Relaxed structures: PbBiFeTiO6

Biaxial strain was applied to PbBiFeTiO6 in the (100) plane. Positive strain is tensile. Indices refer to the conventional cell of the ordered crystal (Imm2). On the tetragonal axes of the simpler crystal in which Ti and Fe aren't told apart, (100) is of the type {100}. The atoms and the rest of the lattice relaxed, so that the only stress is the imposed one.

PbBiFeTiO6 (Imm2), -0.5% biaxial strain in the (100) plane, spin-polarized, relaxed in r2SCAN (VASP):
{"group": "Imm2", "cell": {"a": 5.368, "b": 5.4, "c": 9.126}, "sites": [["Bi", "2a", 0, 0, 0.5225], ["Fe", "2b", 0, 0.5, 0.2345], ["O", "2b", 0, 0.5, 0.434], ["O", "2b", 0, 0.5, 0.9098], ["O", "8e", 0.2452, 0.2445, 0.6652], ["Pb", "2a", 0, 0, 0.9901], ["Ti", "2b", 0, 0.5, 0.7178]]}

PbBiFeTiO6 (Imm2), -0.5% biaxial strain in the (100) plane, spin-polarized, relaxed in PBEsol (VASP):
{"group": "Imm2", "cell": {"a": 5.334, "b": 5.363, "c": 9.123}, "sites": [["Bi", "2a", 0, 0, 0.5209], ["Fe", "2b", 0, 0.5, 0.2351], ["O", "2b", 0, 0.5, 0.4342], ["O", "2b", 0, 0.5, 0.9109], ["O", "8e", 0.2458, 0.2451, 0.6649], ["Pb", "2a", 0, 0, 0.9902], ["Ti", "2b", 0, 0.5, 0.7186]]}

PbBiFeTiO6 (Imm2), -1% biaxial strain in the (100) plane, spin-polarized, relaxed in r2SCAN (VASP):
{"group": "Imm2", "cell": {"a": 5.341, "b": 5.414, "c": 9.08}, "sites": [["Bi", "2a", 0, 0, 0.5217], ["Fe", "2b", 0, 0.5, 0.2346], ["O", "2b", 0, 0.5, 0.4352], ["O", "2b", 0, 0.5, 0.9104], ["O", "8e", 0.2455, 0.2444, 0.6654], ["Pb", "2a", 0, 0, 0.989], ["Ti", "2b", 0, 0.5, 0.7172]]}

PbBiFeTiO6 (Imm2), -1% biaxial strain in the (100) plane, spin-polarized, relaxed in PBEsol (VASP):
{"group": "Imm2", "cell": {"a": 5.307, "b": 5.378, "c": 9.078}, "sites": [["Bi", "2a", 0, 0, 0.5201], ["Fe", "2b", 0, 0.5, 0.2351], ["O", "2b", 0, 0.5, 0.4354], ["O", "2b", 0, 0.5, 0.9116], ["O", "8e", 0.2461, 0.245, 0.6651], ["Pb", "2a", 0, 0, 0.989], ["Ti", "2b", 0, 0.5, 0.7181]]}

PbBiFeTiO6 (Imm2), -1.5% biaxial strain in the (100) plane, spin-polarized, relaxed in r2SCAN (VASP):
{"group": "Imm2", "cell": {"a": 5.314, "b": 5.429, "c": 9.034}, "sites": [["Bi", "2a", 0, 0, 0.5209], ["Fe", "2b", 0, 0.5, 0.2347], ["O", "2b", 0, 0.5, 0.4364], ["O", "2b", 0, 0.5, 0.911], ["O", "8e", 0.2458, 0.2442, 0.6655], ["Pb", "2a", 0, 0, 0.9879], ["Ti", "2b", 0, 0.5, 0.7167]]}

PbBiFeTiO6 (Imm2), -1.5% biaxial strain in the (100) plane, spin-polarized, relaxed in PBEsol (VASP):
{"group": "Imm2", "cell": {"a": 5.28, "b": 5.394, "c": 9.032}, "sites": [["Bi", "2a", 0, 0, 0.5192], ["Fe", "2b", 0, 0.5, 0.2352], ["O", "2b", 0, 0.5, 0.4365], ["O", "2b", 0, 0.5, 0.9122], ["O", "8e", 0.2464, 0.2448, 0.6652], ["Pb", "2a", 0, 0, 0.9879], ["Ti", "2b", 0, 0.5, 0.7176]]}

PbBiFeTiO6 (Imm2), -1.5% biaxial strain in the (100) plane, other dimensions held, spin-polarized, relaxed in r2SCAN (VASP):
{"group": "Imm2", "cell": {"a": 5.314, "b": 5.387, "c": 9.034}, "sites": [["Bi", "2a", 0, 0, 0.5199], ["Fe", "2b", 0, 0.5, 0.2347], ["O", "2b", 0, 0.5, 0.4365], ["O", "2b", 0, 0.5, 0.9118], ["O", "8e", 0.2459, 0.2444, 0.6655], ["Pb", "2a", 0, 0, 0.9875], ["Ti", "2b", 0, 0.5, 0.7173]]}

PbBiFeTiO6 (Imm2), -1.5% biaxial strain in the (100) plane, other dimensions held, spin-polarized, relaxed in PBEsol (VASP):
{"group": "Imm2", "cell": {"a": 5.28, "b": 5.349, "c": 9.032}, "sites": [["Bi", "2a", 0, 0, 0.5182], ["Fe", "2b", 0, 0.5, 0.2353], ["O", "2b", 0, 0.5, 0.4366], ["O", "2b", 0, 0.5, 0.9131], ["O", "8e", 0.2465, 0.245, 0.6652], ["Pb", "2a", 0, 0, 0.9875], ["Ti", "2b", 0, 0.5, 0.7182]]}
